Relaxed structures: Nb3CN2

One point defect at a time was put into Nb3CN2: C vacancy; C-on-N antisite; Nb vacancy (next to 3 C and 3 N). The perfect cell has 24 atoms. Its lattice was held, and the atoms relaxed.

A neutral C-on-N antisite in Nb3CN2 (P-6m2), 24-atom cell, relaxed in PBEsol (VASP):
{"group": "P3m1", "cell": {"a": 5.928, "c": 8.54}, "sites": [["C", "1a", 0, 0, 0.1636], ["C", "1a", 0, 0, 0.5008], ["C", "3d", 0.001, 0.5005, 0.5007], ["N", "1a", 0, 0, 0.8359], ["N", "3d", 0.0019, 0.5009, 0.8361], ["N", "3d", 0.5002, 0.0004, 0.1631], ["Nb", "1b", "1/3", "2/3", 0.0001], ["Nb", "1b", "1/3", "2/3", 0.3344], ["Nb", "1b", "1/3", "2/3", 0.6659], ["Nb", "3d", 0.333, 0.1665, 0.6657], ["Nb", "3d", 0.333, 0.1665, 0.0002], ["Nb", "3d", 0.3332, 0.1666, 0.3339]]}

A neutral Nb vacancy (next to 3 C and 3 N) in Nb3CN2 (P-6m2), 24-atom cell, relaxed in PBEsol (VASP):
{"group": "P3m1", "cell": {"a": 5.928, "c": 8.54}, "sites": [["C", "1c", "2/3", "1/3", 0.4957], ["C", "3d", 0.1793, 0.3587, 0.5051], ["N", "1c", "2/3", "1/3", 0.1649], ["N", "1c", "2/3", "1/3", 0.8389], ["N", "3d", 0.165, 0.33, 0.8362], ["N", "3d", 0.1763, 0.3525, 0.1587], ["Nb", "1a", 0, 0, 0.0114], ["Nb", "1a", 0, 0, 0.6527], ["Nb", "3d", 0.0014, 0.5007, 0.0005], ["Nb", "3d", 0.0134, 0.5067, 0.3344], ["Nb", "3d", 0.5016, 0.0031, 0.6658]]}
